Relaxed structures: LaCuSi

In LaCuSi, one Si atom in 8 was replaced by Ga, As or Sn. All runs used one cell of 24 atoms, in which the atoms and the lattice relaxed.

Ga substituting for Si in LaCuSi (P63/mmc), 1 in 8, relaxed in PBEsol (VASP):
{"group": "P-6m2", "cell": {"a": 8.399, "c": 8.196}, "sites": [["Cu", "1b", 0, 0, 0.5], ["Cu", "1c", "1/3", "2/3", 0], ["Cu", "3j", 0.341, 0.1705, 0], ["Cu", "3k", 0.5003, 0.0007, 0.5], ["Ga", "1a", 0, 0, 0], ["La", "2i", "2/3", "1/3", 0.2519], ["La", "6n", 0.1676, 0.3352, 0.2514], ["Si", "1d", "1/3", "2/3", 0.5], ["Si", "3j", 0.0008, 0.5004, 0], ["Si", "3k", 0.3328, 0.1664, 0.5]]}

As substituting for Si in LaCuSi (P63/mmc), 1 in 8, relaxed in PBEsol (VASP):
{"group": "P-6m2", "cell": {"a": 8.394, "c": 8.153}, "sites": [["As", "1a", 0, 0, 0], ["Cu", "1b", 0, 0, 0.5], ["Cu", "1c", "1/3", "2/3", 0], ["Cu", "3j", 0.3429, 0.1714, 0], ["Cu", "3k", 0, 0.5, 0.5], ["La", "2i", "2/3", "1/3", 0.2526], ["La", "6n", 0.1674, 0.3348, 0.2513], ["Si", "1d", "1/3", "2/3", 0.5], ["Si", "3j", 0.0021, 0.5011, 0], ["Si", "3k", 0.3319, 0.1659, 0.5]]}

Sn substituting for Si in LaCuSi (P63/mmc), 1 in 8, relaxed in PBEsol (VASP):
{"group": "P-6m2", "cell": {"a": 8.478, "c": 8.161}, "sites": [["Cu", "1d", "1/3", "2/3", 0.5], ["Cu", "1e", "2/3", "1/3", 0], ["Cu", "3j", 0.1575, 0.315, 0], ["Cu", "3k", 0.3318, 0.1659, 0.5], ["La", "2g", 0, 0, 0.2524], ["La", "6n", 0.5029, 0.0058, 0.2545], ["Si", "1f", "2/3", "1/3", 0.5], ["Si", "3j", 0.335, 0.1675, 0], ["Si", "3k", 0.1673, 0.3345, 0.5], ["Sn", "1c", "1/3", "2/3", 0]]}
